Pr3Co7B2 (P63/mmc)

The starting structure is that of Tb3Ni7B2 (P63/mmc), with Tb replaced by Pr, and Ni replaced by Co.

VASP relaxed the atoms and the lattice in PBE, with PBE PAW potentials (B, Co, Pr_3), a 520 eV cutoff, Gaussian smearing of 0.1 eV and 6×6×2 k-points along the computed cell's own vectors. The spins are collinear and spin–orbit coupling is left out, so no moment has an orbital part. An atom's moment is the part within a sphere round it, so the atoms' moments needn't add up to the cell's. In a test, such moments on V to Ni lay typically 0.2 to 0.4 μB from measured ordered moments. In a test, a search of spin orders like the one below ended with antiparallel spins for three in four known antiferromagnets, and with parallel ones for seven in eight ferromagnets.

Computing times, on virtual CPUs of a shared Intel Xeon server
Method | k-points | Work | Runs | Total CPU time
PBE (VASP) | 6×6×2 | 1 cell of 24 atoms, relaxed | 6 | 6.4 h
A total includes any relaxation, mostly from another method's geometry, and further runs for band edges, spin states, other properties or references, whose cells and meshes can differ.

The 4f electrons of Pr are frozen in the core, as in Pr³⁺, so no computed moment includes theirs. By Hund's rules the free ion has 3.2 μB, from spin and orbit together, and a crystal's field can lower that. The PBE formation energy is against the pure elements, each relaxed by the same method, and has no fitted corrections. In a test on known compounds, such values lay typically 0.05 eV per atom from measured enthalpies, and over 0.18 in one case of ten. It doesn't show whether the crystal is stable against other compounds.

The crystal is hexagonal (P63/mmc). Its 24-atom cell in JSON:
{"lattice_angstrom": [[5.1707, 0.0, 0.0], [-2.5854, 4.478, 0.0], [0.0, 0.0, 14.3747]], "species": ["B", "B", "B", "B", "Co", "Co", "Co", "Co", "Co", "Co", "Co", "Co", "Co", "Co", "Co", "Co", "Co", "Co", "Pr", "Pr", "Pr", "Pr", "Pr", "Pr"], "fractional": [[0.3333, 0.6667, 0.25], [0.6667, 0.3333, 0.75], [0.0, 0.0, 0.25], [0.0, 0.0, 0.75], [0.1629, 0.8371, 0.3492], [0.1629, 0.3258, 0.3492], [0.6742, 0.8371, 0.3492], [0.8371, 0.1629, 0.6508], [0.8371, 0.6742, 0.6508], [0.3258, 0.1629, 0.6508], [0.8371, 0.1629, 0.8492], [0.8371, 0.6742, 0.8492], [0.3258, 0.1629, 0.8492], [0.1629, 0.8371, 0.1508], [0.1629, 0.3258, 0.1508], [0.6742, 0.8371, 0.1508], [0.0, 0.0, 0.5], [0.0, 0.0, 0.0], [0.3333, 0.6667, 0.966], [0.6667, 0.3333, 0.034], [0.6667, 0.3333, 0.466], [0.3333, 0.6667, 0.534], [0.3333, 0.6667, 0.75], [0.6667, 0.3333, 0.25]]}

Spin moments in μB, without the 4f electrons of Pr, in the same order of atoms:
PBE: 0.00 0.00 0.00 0.00 0.14 0.14 0.14 0.14 0.14 0.14 −0.14 −0.14 −0.14 −0.14 −0.14 −0.14 0.85 −0.85 0.06 0.06 −0.06 −0.06 0.00 0.00

Net spin moment of the 24-atom cell, without the 4f electrons of Pr: PBE gives 0.00 μB
Formation energy: PBE gives −0.183 eV/atom
Volume: PBE gives 13.87 Å³ per atom

In PBE the state given has antiparallel spins that cancel, and no gap or one of under 0.1 eV. Its spins started with sizes of 2.5 μB on Co. The crystal was first relaxed from a start with parallel spins, and two other patterns of signs were then tried at that geometry. The lower lay 2 meV per atom of Co below the first state, so it was relaxed in its turn and is the one given. The first had no atom with a moment of 0.1 μB or more, with a net moment of 0.00 μB for this cell. So small a difference leaves the true order open. The relaxation kept the symmetry of the atoms and their starting spins. Any distortions of under 0.02 Å were then averaged out.